Relaxed structures: MgHfZrAg

The outermost plane of Ag on both faces of a (110) film of MgHfZrAg was replaced by Li, Zn or Au. The film has 16 atoms in its cell. They relaxed, at the in-plane lattice that an earlier step gave it.

A (110) film of MgHfZrAg, about 9 Å thick, relaxed in PBEsol:
16
Lattice="8.2021 0 0 0 4.4575 0 0 0 19.6869" pbc="T T F"
Mg 8.174 2.229 6.45
Zr 2.411 0 6.579
Ag 6.385 0 6.646
Hf 4.564 2.229 6.686
Zr 2.32 2.229 8.63
Mg 0.047 0 8.664
Hf 4.405 0 8.771
Ag 6.508 2.229 8.795
Ag 6.508 0 10.892
Hf 4.405 2.229 10.916
Mg 0.047 2.229 11.023
Zr 2.32 0 11.057
Hf 4.564 0 13
Ag 6.385 2.229 13.04
Zr 2.411 2.229 13.108
Mg 8.174 0 13.237

A (110) film of MgHfZrAg, about 9 Å thick, with Li for the outermost Ag, relaxed in PBEsol:
16
Lattice="8.2021 0 0 0 4.4575 0 0 0 19.7867" pbc="T T F"
Li 6.401 0 6.285
Mg 0.098 2.229 6.541
Zr 2.401 0 6.695
Hf 4.481 2.229 6.819
Mg 8.165 0 8.711
Ag 6.517 2.229 8.741
Hf 4.445 0 8.824
Zr 2.306 2.229 8.753
Zr 2.306 0 11.034
Ag 6.517 0 11.046
Hf 4.445 2.229 10.962
Mg 8.165 2.229 11.076
Hf 4.481 0 12.968
Zr 2.401 2.229 13.092
Mg 0.098 0 13.246
Li 6.401 2.229 13.501

A (110) film of MgHfZrAg, about 9 Å thick, with Zn for the outermost Ag, relaxed in PBEsol:
16
Lattice="8.2021 0 0 0 4.4575 0 0 0 19.7867" pbc="T T F"
Mg 8.133 2.229 6.515
Zr 2.418 0 6.639
Zn 6.338 0 6.702
Hf 4.588 2.229 6.76
Mg 0.061 0 8.714
Zr 2.316 2.229 8.682
Hf 4.43 0 8.811
Ag 6.529 2.229 8.857
Ag 6.529 0 10.93
Hf 4.43 2.229 10.975
Zr 2.316 0 11.105
Mg 0.061 2.229 11.072
Hf 4.588 0 13.026
Zr 2.418 2.229 13.148
Zn 6.338 2.229 13.085
Mg 8.133 0 13.272

A (110) film of MgHfZrAg, about 9 Å thick, with Au for the outermost Ag, relaxed in PBEsol:
16
Lattice="8.2021 0 0 0 4.4575 0 0 0 19.7867" pbc="T T F"
Mg 8.111 2.229 6.487
Zr 2.427 0 6.608
Hf 4.624 2.229 6.708
Au 6.328 0 6.755
Mg 0.064 0 8.675
Zr 2.331 2.229 8.655
Hf 4.403 0 8.821
Ag 6.524 2.229 8.893
Ag 6.524 0 10.894
Hf 4.403 2.229 10.966
Zr 2.331 0 11.132
Mg 0.064 2.229 11.111
Au 6.328 2.229 13.031
Hf 4.624 0 13.078
Zr 2.427 2.229 13.179
Mg 8.111 0 13.3
